Relaxed structures: WS2

Superlattices of WS2 and WSe2 were built with (0001) interfaces. Each has n planes of S and then n of Se, and n was varied. Each stands free: its atoms and lattice relaxed, so the two kinds of layer share one in-plane lattice. The two pure crystals are given unstrained, in the same structure.

WSeS (R3m), 1 + 1 superlattice, relaxed in PBE+D3(BJ) (VASP):
{"group": "R3m", "cell": {"a": 3.22, "c": 18.55}, "sites": [["S", "3a", 0, 0, 0.2479], ["Se", "3a", 0, 0, 0.4235], ["W", "3a", 0, 0, 0.9974]]}

WSeS (R3m), 2 + 2 superlattice, relaxed in PBE+D3(BJ) (VASP):
{"group": "R3m", "cell": {"a": 3.22, "c": 37.282}, "sites": [["S", "3a", 0, 0, 0.2119], ["S", "3a", 0, 0, 0.6221], ["Se", "3a", 0, 0, 0.1246], ["Se", "3a", 0, 0, 0.7094], ["W", "3a", 0, 0, 0.504], ["W", "3a", 0, 0, 0.9967]]}

WSeS (P3m1), 3 + 3 superlattice, relaxed in PBE+D3(BJ) (VASP):
{"group": "P3m1", "cell": {"a": 3.219, "c": 18.639}, "sites": [["S", "1b", "1/3", "2/3", 0.2463], ["S", "1b", "1/3", "2/3", 0.4128], ["S", "1c", "2/3", "1/3", 0.0922], ["Se", "1a", 0, 0, 0.5703], ["Se", "1a", 0, 0, 0.7537], ["Se", "1c", "2/3", "1/3", 0.9173], ["W", "1a", 0, 0, 0.0097], ["W", "1b", "1/3", "2/3", 0.6621], ["W", "1c", "2/3", "1/3", 0.3296]]}

WSeS (R3m), 4 + 4 superlattice, relaxed in PBE+D3(BJ) (VASP):
{"group": "R3m", "cell": {"a": 3.218, "c": 74.709}, "sites": [["S", "3a", 0, 0, 0.1427], ["S", "3a", 0, 0, 0.3957], ["S", "3a", 0, 0, 0.4372], ["S", "3a", 0, 0, 0.6903], ["Se", "3a", 0, 0, 0.1862], ["Se", "3a", 0, 0, 0.6468], ["Se", "3a", 0, 0, 0.8937], ["Se", "3a", 0, 0, 0.9393], ["W", "3a", 0, 0, 0.0031], ["W", "3a", 0, 0, 0.2499], ["W", "3a", 0, 0, 0.4966], ["W", "3a", 0, 0, 0.7498]]}
